Relaxed structures: InCl

Biaxial strain was applied to InCl in the (001) plane. Positive strain is tensile. The atoms and the rest of the lattice relaxed, so that the only stress is the imposed one.

InCl (Cmcm), relaxed in LDA (GPAW):
{"group": "Cmcm", "cell": {"a": 4.11, "b": 11.592, "c": 4.295}, "sites": [["Cl", "4c", 0, 0.345, 0.25], ["In", "4c", 0, 0.1045, 0.25]]}

InCl (Cmcm), -0.75% biaxial strain in the (001) plane, relaxed in r2SCAN (our DFT code):
{"group": "Cmcm", "cell": {"a": 4.264, "b": 12.271, "c": 4.477}, "sites": [["Cl", "4c", 0, 0.3395, 0.25], ["In", "4c", 0, 0.1104, 0.25]]}

InCl (Cmcm), -0.75% biaxial strain in the (001) plane, relaxed in PBEsol (our DFT code):
{"group": "Cmcm", "cell": {"a": 4.217, "b": 11.81, "c": 4.402}, "sites": [["Cl", "4c", 0, 0.3459, 0.25], ["In", "4c", 0, 0.1071, 0.25]]}

InCl (Cmcm), -0.75% biaxial strain in the (001) plane, relaxed in LDA (GPAW):
{"group": "Cmcm", "cell": {"a": 4.08, "b": 11.507, "c": 4.332}, "sites": [["Cl", "4c", 0, 0.3455, 0.25], ["In", "4c", 0, 0.1039, 0.25]]}

InCl (Cmcm), +0.75% biaxial strain in the (001) plane, relaxed in r2SCAN (our DFT code):
{"group": "Cmcm", "cell": {"a": 4.329, "b": 12.457, "c": 4.409}, "sites": [["Cl", "4c", 0, 0.3383, 0.25], ["In", "4c", 0, 0.112, 0.25]]}

InCl (Cmcm), +0.75% biaxial strain in the (001) plane, relaxed in PBEsol (our DFT code):
{"group": "Cmcm", "cell": {"a": 4.281, "b": 11.988, "c": 4.326}, "sites": [["Cl", "4c", 0, 0.3447, 0.25], ["In", "4c", 0, 0.1084, 0.25]]}

InCl (Cmcm), +0.75% biaxial strain in the (001) plane, relaxed in LDA (GPAW):
{"group": "Cmcm", "cell": {"a": 4.142, "b": 11.681, "c": 4.255}, "sites": [["Cl", "4c", 0, 0.3445, 0.25], ["In", "4c", 0, 0.1051, 0.25]]}

InCl (Cmcm), +1.5% biaxial strain in the (001) plane, relaxed in r2SCAN (our DFT code):
{"group": "Cmcm", "cell": {"a": 4.361, "b": 12.55, "c": 4.375}, "sites": [["Cl", "4c", 0, 0.3376, 0.25], ["In", "4c", 0, 0.1128, 0.25]]}

InCl (Cmcm), +1.5% biaxial strain in the (001) plane, relaxed in PBEsol (our DFT code):
{"group": "Cmcm", "cell": {"a": 4.313, "b": 12.077, "c": 4.289}, "sites": [["Cl", "4c", 0, 0.3441, 0.25], ["In", "4c", 0, 0.1091, 0.25]]}

InCl (Cmcm), +1.5% biaxial strain in the (001) plane, relaxed in LDA (GPAW):
{"group": "Cmcm", "cell": {"a": 4.173, "b": 11.768, "c": 4.218}, "sites": [["Cl", "4c", 0, 0.344, 0.25], ["In", "4c", 0, 0.1057, 0.25]]}

InCl (Cmcm), +1.5% biaxial strain in the (001) plane, other dimensions held, relaxed in r2SCAN (our DFT code):
{"group": "Cmcm", "cell": {"a": 4.361, "b": 12.55, "c": 4.443}, "sites": [["Cl", "4c", 0, 0.3379, 0.25], ["In", "4c", 0, 0.1137, 0.25]]}

InCl (Cmcm), +1.5% biaxial strain in the (001) plane, other dimensions held, relaxed in PBEsol (our DFT code):
{"group": "Cmcm", "cell": {"a": 4.313, "b": 12.077, "c": 4.363}, "sites": [["Cl", "4c", 0, 0.3444, 0.25], ["In", "4c", 0, 0.1099, 0.25]]}

InCl (Cmcm), +1.5% biaxial strain in the (001) plane, other dimensions held, relaxed in LDA (GPAW):
{"group": "Cmcm", "cell": {"a": 4.173, "b": 11.768, "c": 4.293}, "sites": [["Cl", "4c", 0, 0.3444, 0.25], ["In", "4c", 0, 0.1064, 0.25]]}
